Relaxed structures: Ga4AlP5

In Ga4AlP5, every P atom was replaced by N, As or Sb. Each began in the structure of Ga4AlP5, and the atoms and the lattice relaxed within its symmetry.

Ga4AlP5 (R3m), relaxed in optB88-vdW (CP2K):
{"group": "R3m", "cell": {"a": 3.907, "c": 47.746}, "sites": [["Al", "3a", 0, 0, 0.6001], ["Ga", "3a", 0, 0, 0.2002], ["Ga", "3a", 0, 0, 0.3997], ["Ga", "3a", 0, 0, 0.7998], ["Ga", "3a", 0, 0, 0.9998], ["P", "3a", 0, 0, 0.0499], ["P", "3a", 0, 0, 0.2506], ["P", "3a", 0, 0, 0.4499], ["P", "3a", 0, 0, 0.6498], ["P", "3a", 0, 0, 0.8501]]}

Ga4AlN5 (R3m), relaxed in PBE (VASP):
{"group": "R3m", "cell": {"a": 3.196, "c": 39.147}, "sites": [["Al", "3a", 0, 0, 0.6], ["Ga", "3a", 0, 0, 0.201], ["Ga", "3a", 0, 0, 0.3996], ["Ga", "3a", 0, 0, 0.8002], ["Ga", "3a", 0, 0, 0.9991], ["N", "3a", 0, 0, 0.0494], ["N", "3a", 0, 0, 0.2516], ["N", "3a", 0, 0, 0.45], ["N", "3a", 0, 0, 0.6485], ["N", "3a", 0, 0, 0.8505]]}

Ga4AlN5 (R3m), relaxed in optB88-vdW (CP2K):
{"group": "R3m", "cell": {"a": 3.205, "c": 39.241}, "sites": [["Al", "3a", 0, 0, 0.3999], ["Ga", "3a", 0, 0, 0.001], ["Ga", "3a", 0, 0, 0.1998], ["Ga", "3a", 0, 0, 0.6004], ["Ga", "3a", 0, 0, 0.799], ["N", "3a", 0, 0, 0.1494], ["N", "3a", 0, 0, 0.3517], ["N", "3a", 0, 0, 0.5501], ["N", "3a", 0, 0, 0.748], ["N", "3a", 0, 0, 0.9507]]}

Ga4AlAs5 (R3m), relaxed in PBE (VASP):
{"group": "R3m", "cell": {"a": 4.065, "c": 49.754}, "sites": [["Al", "3a", 0, 0, 0.5999], ["As", "3a", 0, 0, 0.05], ["As", "3a", 0, 0, 0.2502], ["As", "3a", 0, 0, 0.45], ["As", "3a", 0, 0, 0.6498], ["As", "3a", 0, 0, 0.85], ["Ga", "3a", 0, 0, 0.2001], ["Ga", "3a", 0, 0, 0.4], ["Ga", "3a", 0, 0, 0.8], ["Ga", "3a", 0, 0, 0]]}

Ga4AlAs5 (R3m), relaxed in optB88-vdW (CP2K):
{"group": "R3m", "cell": {"a": 4.081, "c": 49.848}, "sites": [["Al", "3a", 0, 0, 0.6], ["As", "3a", 0, 0, 0.0498], ["As", "3a", 0, 0, 0.2507], ["As", "3a", 0, 0, 0.4499], ["As", "3a", 0, 0, 0.6497], ["As", "3a", 0, 0, 0.8502], ["Ga", "3a", 0, 0, 0.2003], ["Ga", "3a", 0, 0, 0.3997], ["Ga", "3a", 0, 0, 0.7999], ["Ga", "3a", 0, 0, 0.9997]]}

Ga4AlSb5 (R3m), relaxed in optB88-vdW (CP2K):
{"group": "R3m", "cell": {"a": 4.424, "c": 54.046}, "sites": [["Al", "3a", 0, 0, 0.4001], ["Ga", "3a", 0, 0, 0.0001], ["Ga", "3a", 0, 0, 0.1999], ["Ga", "3a", 0, 0, 0.5999], ["Ga", "3a", 0, 0, 0.8001], ["Sb", "3a", 0, 0, 0.1499], ["Sb", "3a", 0, 0, 0.3501], ["Sb", "3a", 0, 0, 0.5499], ["Sb", "3a", 0, 0, 0.7498], ["Sb", "3a", 0, 0, 0.95]]}

Ga4AlAs5 (R3m), held on the lattice of Ga4AlP5, relaxed in PBE (VASP):
{"group": "R3m", "cell": {"a": 3.894, "c": 47.678}, "sites": [["Al", "3a", 0, 0, 0.4001], ["As", "3a", 0, 0, 0.15], ["As", "3a", 0, 0, 0.3501], ["As", "3a", 0, 0, 0.55], ["As", "3a", 0, 0, 0.7498], ["As", "3a", 0, 0, 0.95], ["Ga", "3a", 0, 0, 0.2], ["Ga", "3a", 0, 0, 0.6], ["Ga", "3a", 0, 0, 0.8], ["Ga", "3a", 0, 0, 0]]}

Ga4AlAs5 (R3m), held on the lattice of Ga4AlP5, relaxed in optB88-vdW (CP2K):
{"group": "R3m", "cell": {"a": 3.907, "c": 47.748}, "sites": [["Al", "3a", 0, 0, 0.6], ["As", "3a", 0, 0, 0.0499], ["As", "3a", 0, 0, 0.2506], ["As", "3a", 0, 0, 0.4499], ["As", "3a", 0, 0, 0.6498], ["As", "3a", 0, 0, 0.8501], ["Ga", "3a", 0, 0, 0.2003], ["Ga", "3a", 0, 0, 0.3997], ["Ga", "3a", 0, 0, 0.7999], ["Ga", "3a", 0, 0, 0.9998]]}
